Relaxed structures: ScTaO4

In ScTaO4 at 6 GPa, every Sc atom was replaced by Al or La. Each began in the structure of ScTaO4, and the atoms and the lattice relaxed at 6 GPa within its symmetry.

AlTaO4 (Cmc21), at 6 GPa, relaxed in PBEsol (VASP):
{"group": "Cmc2_1", "cell": {"a": 3.597, "b": 15.838, "c": 4.798}, "sites": [["Al", "4a", 0, 0.2407, 0.0045], ["O", "4a", 0, 0.1267, 0.8905], ["O", "4a", 0, 0.2649, 0.3832], ["O", "4a", 0, 0.3516, 0.9247], ["O", "4a", 0, 0.488, 0.5945], ["Ta", "4a", 0, 0.4102, 0.2692]]}

LaTaO4 (Cmc21), at 6 GPa, relaxed in PBEsol (VASP):
{"group": "Cmc2_1", "cell": {"a": 3.925, "b": 14.263, "c": 5.535}, "sites": [["La", "4a", 0, 0.1673, 0.1701], ["O", "4a", 0, 0.0848, 0.7446], ["O", "4a", 0, 0.2978, 0.4244], ["O", "4a", 0, 0.3332, 0.9441], ["O", "4a", 0, 0.4651, 0.5666], ["Ta", "4a", 0, 0.4128, 0.2168]]}
